Relaxed structures: HfZrGe2O8

Hydrostatic pressure was applied to HfZrGe2O8. The atoms and the lattice relaxed at each pressure.

HfZrGe2O8 (Pmm2), unstable to distortion according to a learned potential, relaxed in PBE+D3(BJ) (VASP):
{"group": "Pmm2", "cell": {"a": 3.375, "b": 3.508, "c": 10.821}, "sites": [["Ge", "1a", 0, 0, 0.998], ["Ge", "1d", 0.5, 0.5, 0.2536], ["Hf", "1a", 0, 0, 0.496], ["O", "1b", 0, 0.5, 0.173], ["O", "1b", 0, 0.5, 0.4083], ["O", "1b", 0, 0.5, 0.6552], ["O", "1b", 0, 0.5, 0.9224], ["O", "1c", 0.5, 0, 0.0781], ["O", "1c", 0.5, 0, 0.3292], ["O", "1c", 0.5, 0, 0.5914], ["O", "1c", 0.5, 0, 0.8422], ["Zr", "1d", 0.5, 0.5, 0.7526]]}

HfZrGe2O8 (Pmm2), at 2 GPa, relaxed in PBE+D3(BJ) (VASP):
{"group": "Pmm2", "cell": {"a": 3.375, "b": 3.49, "c": 10.732}, "sites": [["Ge", "1a", 0, 0, 0.9992], ["Ge", "1d", 0.5, 0.5, 0.2523], ["Hf", "1a", 0, 0, 0.4962], ["O", "1b", 0, 0.5, 0.1714], ["O", "1b", 0, 0.5, 0.407], ["O", "1b", 0, 0.5, 0.6544], ["O", "1b", 0, 0.5, 0.9224], ["O", "1c", 0.5, 0, 0.0796], ["O", "1c", 0.5, 0, 0.3292], ["O", "1c", 0.5, 0, 0.5923], ["O", "1c", 0.5, 0, 0.8435], ["Zr", "1d", 0.5, 0.5, 0.7526]]}

HfZrGe2O8 (Pmm2), at 4 GPa, relaxed in PBE+D3(BJ) (VASP):
{"group": "Pmm2", "cell": {"a": 3.375, "b": 3.473, "c": 10.654}, "sites": [["Ge", "1a", 0, 0, 0.0003], ["Ge", "1d", 0.5, 0.5, 0.2513], ["Hf", "1a", 0, 0, 0.4963], ["O", "1b", 0, 0.5, 0.17], ["O", "1b", 0, 0.5, 0.4057], ["O", "1b", 0, 0.5, 0.6536], ["O", "1b", 0, 0.5, 0.9223], ["O", "1c", 0.5, 0, 0.081], ["O", "1c", 0.5, 0, 0.3293], ["O", "1c", 0.5, 0, 0.593], ["O", "1c", 0.5, 0, 0.8448], ["Zr", "1d", 0.5, 0.5, 0.7525]]}

HfZrGe2O8 (Pmm2), at 8 GPa, relaxed in PBE+D3(BJ) (VASP):
{"group": "Pmm2", "cell": {"a": 3.373, "b": 3.442, "c": 10.523}, "sites": [["Ge", "1a", 0, 0, 0.0018], ["Ge", "1d", 0.5, 0.5, 0.2497], ["Hf", "1a", 0, 0, 0.4965], ["O", "1b", 0, 0.5, 0.1678], ["O", "1b", 0, 0.5, 0.4036], ["O", "1b", 0, 0.5, 0.6524], ["O", "1b", 0, 0.5, 0.9218], ["O", "1c", 0.5, 0, 0.0831], ["O", "1c", 0.5, 0, 0.3297], ["O", "1c", 0.5, 0, 0.5943], ["O", "1c", 0.5, 0, 0.8469], ["Zr", "1d", 0.5, 0.5, 0.7524]]}
